Relaxed structures: TiNiCu

Films of TiNiCu with (110) faces were cut to different thicknesses. Each has the bulk's composition, and bare surfaces. The in-plane lattice was held at the bulk's, and all atoms relaxed.

The (110) surface of TiNiCu (I4mm), 4.4 Å film, relaxed in PBE (GPAW):
6
Lattice="4.5479 0.0008 0 -2.1642 3.8724 0 0 0 15.2165" pbc="T T F"
Cu 1.13 0.632 6.503
Ti 3.429 1.916 6.504
Ni 1.29 3.262 6.698
Ni 2.372 1.326 8.519
Cu 0.048 2.568 8.713
Ti 2.347 3.853 8.713

The (110) surface of TiNiCu (I4mm), 6.6 Å film, relaxed in PBE (GPAW):
9
Lattice="4.5479 0.0008 0 -2.1642 3.8724 0 0 0 17.4329" pbc="T T F"
Cu 1.156 0.646 6.523
Ti 3.419 1.911 6.482
Ni 1.257 3.244 6.666
Ni 2.383 1.332 8.716
Cu 0.059 2.574 8.716
Ti 2.36 3.86 8.716
Ni 1.257 3.244 10.766
Cu 1.156 0.646 10.91
Ti 3.419 1.911 10.95

The (110) surface of TiNiCu (I4mm), 8.9 Å film, relaxed in PBE (GPAW):
12
Lattice="4.5479 0.0008 0 -2.1642 3.8724 0 0 0 19.6494" pbc="T T F"
Cu 1.145 0.64 6.505
Ti 3.423 1.913 6.478
Ni 1.252 3.241 6.669
Ni 2.369 1.324 8.653
Ti 2.346 3.852 8.698
Cu 0.082 2.587 8.753
Cu 1.164 0.65 10.896
Ti 3.428 1.916 10.952
Ni 1.287 3.26 10.996
Ni 2.335 1.305 12.981
Cu 0.063 2.576 13.144
Ti 2.341 3.849 13.172

The (110) surface of TiNiCu (I4mm), 11.1 Å film, relaxed in PBE (GPAW):
15
Lattice="4.5479 0.0008 0 -2.1642 3.8724 0 0 0 21.8658" pbc="T T F"
Cu 1.147 0.641 6.501
Ti 3.421 1.912 6.478
Ni 1.256 3.243 6.663
Ni 2.365 1.322 8.665
Cu 0.077 2.584 8.74
Ti 2.353 3.856 8.702
Cu 1.177 0.658 10.933
Ti 3.412 1.907 10.933
Ni 1.256 3.243 10.933
Cu 0.077 2.584 13.126
Ni 2.365 1.322 13.2
Ti 2.353 3.856 13.164
Ni 1.256 3.243 15.202
Cu 1.147 0.641 15.365
Ti 3.421 1.912 15.388
